Relaxed structures: Sc2Co3Ga

In Sc2Co3Ga, a fraction x of the Ga atoms was replaced by In. Every composition used one cell of 12 atoms with 2 of these sites, and the atoms and the lattice relaxed.

Sc2Co3Ga (P63/mmc), relaxed in PBEsol (our DFT code):
{"group": "P6_3/mmc", "cell": {"a": 4.97, "c": 7.616}, "sites": [["Co", "6h", 0.1745, 0.349, 0.75], ["Ga", "2a", 0, 0, 0], ["Sc", "4f", "1/3", "2/3", 0.064]]}

Sc2Co3Ga (P63/mmc), relaxed in SOGGA (VASP):
{"group": "P6_3/mmc", "cell": {"a": 4.958, "c": 7.609}, "sites": [["Co", "6h", 0.1745, 0.3489, 0.75], ["Ga", "2a", 0, 0, 0], ["Sc", "4f", "1/3", "2/3", 0.064]]}

Sc2Co3Ga (P63/mmc), relaxed in r2SCAN (our DFT code) (doubtful: the cells may be in different spin or electronic states, so their differences needn't come from the stated change):
{"group": "P6_3/mmc", "cell": {"a": 5.004, "c": 7.648}, "sites": [["Co", "6h", 0.1742, 0.3484, 0.75], ["Ga", "2a", 0, 0, 0], ["Sc", "4f", "1/3", "2/3", 0.0633]]}

Sc2Co3Ga (P63/mmc), relaxed in HSE06 (our DFT code) (doubtful: the cells may be in different spin or electronic states, so their differences needn't come from the stated change):
{"group": "P6_3/mmc", "cell": {"a": 5.103, "c": 7.347}, "sites": [["Co", "6h", 0.1724, 0.3448, 0.75], ["Ga", "2a", 0, 0, 0], ["Sc", "4f", "1/3", "2/3", 0.0547]]}

Sc2Co3Ga (P63/mmc), relaxed in HISS (our DFT code) (doubtful: it relaxed to a cell whose proportions differ from the given one's by over 8%):
{"group": "P6_3/mmc", "cell": {"a": 5.154, "c": 7.162}, "sites": [["Co", "6h", 0.1711, 0.3422, 0.75], ["Ga", "2a", 0, 0, 0], ["Sc", "4f", "1/3", "2/3", 0.0508]]}

Sc4Co6InGa (P-3m1), spin-polarized, relaxed in SOGGA (VASP):
{"group": "P-3m1", "cell": {"a": 5.02, "c": 7.784}, "sites": [["Co", "6i", 0.1787, 0.3574, 0.7414], ["Ga", "1b", 0, 0, 0.5], ["In", "1a", 0, 0, 0], ["Sc", "2d", "1/3", "2/3", 0.0684], ["Sc", "2d", "1/3", "2/3", 0.4343]]}

Sc4Co6InGa (P-3m1), spin-polarized, relaxed in r2SCAN (our DFT code) (doubtful):
{"group": "P-3m1", "cell": {"a": 4.985, "c": 8.503}, "sites": [["Co", "6i", 0.1743, 0.3487, 0.7412], ["Ga", "1b", 0, 0, 0.5], ["In", "1a", 0, 0, 0], ["Sc", "2d", "1/3", "2/3", 0.0824], ["Sc", "2d", "1/3", "2/3", 0.434]]}

Sc4Co6InGa (P-3m1), spin-polarized, relaxed in HSE06 (our DFT code) (doubtful):
{"group": "P-3m1", "cell": {"a": 5.006, "c": 8.863}, "sites": [["Co", "6i", 0.1711, 0.3422, 0.7411], ["Ga", "1b", 0, 0, 0.5], ["In", "1a", 0, 0, 0], ["Sc", "2d", "1/3", "2/3", 0.089], ["Sc", "2d", "1/3", "2/3", 0.4264]]}

Sc2Co3In (P63/mmc), spin-polarized, relaxed in SOGGA (VASP):
{"group": "P6_3/mmc", "cell": {"a": 5.065, "c": 8.051}, "sites": [["Co", "6h", 0.1819, 0.3639, 0.75], ["In", "2a", 0, 0, 0], ["Sc", "4f", "1/3", "2/3", 0.0696]]}
